Crystal record: HfNi6Ge (P-6m2)

HfNi6Ge was built from HfNi6Sn (P-6m2) by replacing Sn by Ge.

How was it computed?
The geometry is from r2SCAN (our DFT code, 500 eV cutoff) under symmetry constraints. Values from the hybrid HSE06 (our DFT code) follow a separate relaxation.

Computing times, on virtual CPUs of a shared AMD EPYC server
Method | k-points | One run
r2SCAN (our DFT code) | 8×8×9 | 79 s on 1 CPU
SCAN+rVV10 (VASP) | 8×8×9 | not given
r2SCAN+rVV10 (our DFT code) | 8×8×9 | 41 s on 1 CPU
HSE06 (our DFT code) | 7×7×7 | 50 s on 6 CPUs
HSE12 (our DFT code) | 7×7×7 | 56 s on 6 CPUs
One run is the wall time to compute the 8-atom cell from scratch, at fixed geometry with those k-points, plus any analysis of its bands, orbitals and charges, which differs between methods.

The properties listed below are for a state with no moment on Ni. The resistivity is only the part that phonons cause in a perfect, ordered crystal, by the Boltzmann equation with harmonic phonons and no thermal expansion. In tests, half of 74 compounds measured 1.1 to 2 times r2SCAN's value, or 1.2 to 2.1 times PBEsol's, in part from their defects. A quarter measured more, carbides often several times as much, and a few about a third less than was computed. Spin-orbit coupling is left out, and can matter with Hf: in tests with Ta, W, Re, Ir and Pt, leaving it out put the resistivity 4 to 36% low. The mean over directions is the inverse of the mean conductivity, and is near a polycrystal's value. HSE06 tends to make a metal's bands too wide and its moments too large, so a GGA is often nearer to measurement.

Where are the atoms?
The crystal is hexagonal (P-6m2). Its primitive cell in extended XYZ format, in Å:
8
Lattice="5.1388 0 0 -2.5694 4.4503 0 0 0 4.1438" pbc="T T T"
Ni 1.29 2.222 0
Ni 3.849 2.222 0
Ni 2.569 0.006 0
Ni 3.785 0.781 2.072
Ni 1.353 0.781 2.072
Ni 2.569 2.888 2.072
Ge 0 2.967 2.072
Hf 0 0 0

What is known of its stability?
At 0 K, r2SCAN finds no imaginary vibration in a supercell of 96 atoms.

What does the calculation predict?
Property | Method and value
Formation energy (eV/atom) | r2SCAN gives −0.256, HSE06 gives −0.262
Volume per atom (Å³) | r2SCAN gives 11.85, HSE06 gives 11.84
Resistivity from phonons at 300 K (mean over directions), in μΩ cm | r2SCAN gives 29.3

It has no band gap in r2SCAN, and the states at the Fermi level are mainly Ni d. It has none in HSE06 or HSE12 either.